Relaxed structures: Cd2MoC2

In Cd2MoC2, every Mo atom was replaced by W or Re. Each began in the structure of Cd2MoC2, and the atoms and the lattice relaxed within its symmetry.

Cd2MoC2 (Imm2), unstable to distortion according to a learned potential, relaxed in PBE (CP2K):
{"group": "Imm2", "cell": {"a": 3.078, "b": 8.348, "c": 7.521}, "sites": [["C", "4d", 0, 0.3489, 0.3552], ["Cd", "4d", 0, 0.2881, 0.6796], ["Mo", "2a", 0, 0, 0.9305]]}

Cd2WC2 (Imm2), unstable to distortion according to a learned potential, relaxed in PBE (CP2K):
{"group": "Imm2", "cell": {"a": 3.066, "b": 8.509, "c": 7.414}, "sites": [["C", "4d", 0, 0.3488, 0.3547], ["Cd", "4d", 0, 0.2921, 0.6825], ["W", "2a", 0, 0, 0.9256]]}

Cd2ReC2 (Imm2), unstable to distortion according to a learned potential, relaxed in PBE (CP2K):
{"group": "Imm2", "cell": {"a": 2.936, "b": 8.769, "c": 7.538}, "sites": [["C", "4d", 0, 0.3535, 0.3549], ["Cd", "4d", 0, 0.2908, 0.6787], ["Re", "2a", 0, 0, 0.9327]]}
